Monoclinic BaPbS2O6 from first principles

This crystal was derived from PbSO3 (Pnma) by replacing 50% of the Pb by Ba in an ordered pattern.

We optimised the atoms and lattice with plane-wave PBEsol in Quantum ESPRESSO, keeping the symmetry. We then ran the hybrid B3LYP (VASP) on the result. For comparison we relaxed it with the machine-learned potential SevenNet-l3i5.

Computing times, on virtual CPUs of a shared server
Method | k-points | One run
PBEsol (Quantum ESPRESSO) | 3×4×3 | 4.5 min on 8 CPUs
MS2 (GPAW) | 3×4×3 | not given
B3LYP (VASP) | 2×2×2 | not given
SevenNet-l3i5 | n/a | 1.4 s on 1 CPU
One run is the wall time to compute the 20-atom cell from scratch, at fixed geometry with those k-points, plus any analysis of its bands, orbitals and charges, which differs between methods.

Spin-orbit coupling is left out of the properties listed below, though the crystal holds Pb. The formation energy's elemental references include the S8 molecule.

Method | Band gap (eV) | Formation energy (eV/atom) | Volume per atom (Å³) | Bulk modulus (GPa)
PBEsol | 3.58 | −1.813 | 15.37 | n/a
B3LYP | 5.29 | n/a | n/a | n/a
SevenNet-l3i5 | n/a | −1.750 | 16.56 | 34

In PBEsol the gap is direct; the conduction edge is mainly Pb p.

At 0 K, SevenNet-l3i5 finds no imaginary vibration in a supercell of 40 atoms. Its PBEsol energy of mixing from PbSO3 and BaSO3 in the Pnma structure is +3 meV/atom.

{"space_group": "P21/m (No. 11)", "abc_angstrom": [6.93, 5.486, 8.088], "angles": [90, 91.16, 90], "sites": [["O", "4f", 0.2191, 0.029, 0.9248], ["O", "4f", 0.284, 0.0291, 0.4476], ["O", "2e", 0.022, 0.25, 0.3122], ["O", "2e", 0.5138, 0.75, 0.1924], ["S", "2e", 0.6465, 0.75, 0.0453], ["S", "2e", 0.15, 0.25, 0.4696], ["Pb", "2e", 0.6344, 0.25, 0.3094], ["Ba", "2e", 0.1249, 0.75, 0.1922]]}